Relaxed structures: K2MnF4

Biaxial strain was applied to K2MnF4 in the (001) plane. Positive strain is tensile. Indices refer to the conventional cell of the ordered crystal (I4/mmm). The atoms and the rest of the lattice relaxed, so that the only stress is the imposed one.

K2MnF4 (I4/mmm), -1% biaxial strain in the (001) plane, spin-polarized, relaxed in PBEsol:
{"group": "I4/mmm", "cell": {"a": 4.116, "c": 13.214}, "sites": [["F", "4c", 0, 0.5, 0], ["F", "4e", 0, 0, 0.1591], ["K", "4e", 0, 0, 0.354], ["Mn", "2a", 0, 0, 0]]}

K2MnF4 (I4/mmm), -0.5% biaxial strain in the (001) plane, spin-polarized, relaxed in PBEsol:
{"group": "I4/mmm", "cell": {"a": 4.137, "c": 13.165}, "sites": [["F", "4c", 0, 0.5, 0], ["F", "4e", 0, 0, 0.1591], ["K", "4e", 0, 0, 0.3545], ["Mn", "2a", 0, 0, 0]]}

K2MnF4 (I4/mmm), +0.5% biaxial strain in the (001) plane, spin-polarized, relaxed in PBEsol:
{"group": "I4/mmm", "cell": {"a": 4.178, "c": 13.065}, "sites": [["F", "4c", 0, 0.5, 0], ["F", "4e", 0, 0, 0.159], ["K", "4e", 0, 0, 0.3554], ["Mn", "2a", 0, 0, 0]]}

K2MnF4 (I4/mmm), +1% biaxial strain in the (001) plane, spin-polarized, relaxed in PBEsol:
{"group": "I4/mmm", "cell": {"a": 4.199, "c": 13.016}, "sites": [["F", "4c", 0, 0.5, 0], ["F", "4e", 0, 0, 0.159], ["K", "4e", 0, 0, 0.3559], ["Mn", "2a", 0, 0, 0]]}

K2MnF4 (I4/mmm), +1% biaxial strain in the (001) plane, other dimensions held, spin-polarized, relaxed in PBEsol:
{"group": "I4/mmm", "cell": {"a": 4.199, "c": 13.114}, "sites": [["F", "4c", 0, 0.5, 0], ["F", "4e", 0, 0, 0.1585], ["K", "4e", 0, 0, 0.3556], ["Mn", "2a", 0, 0, 0]]}
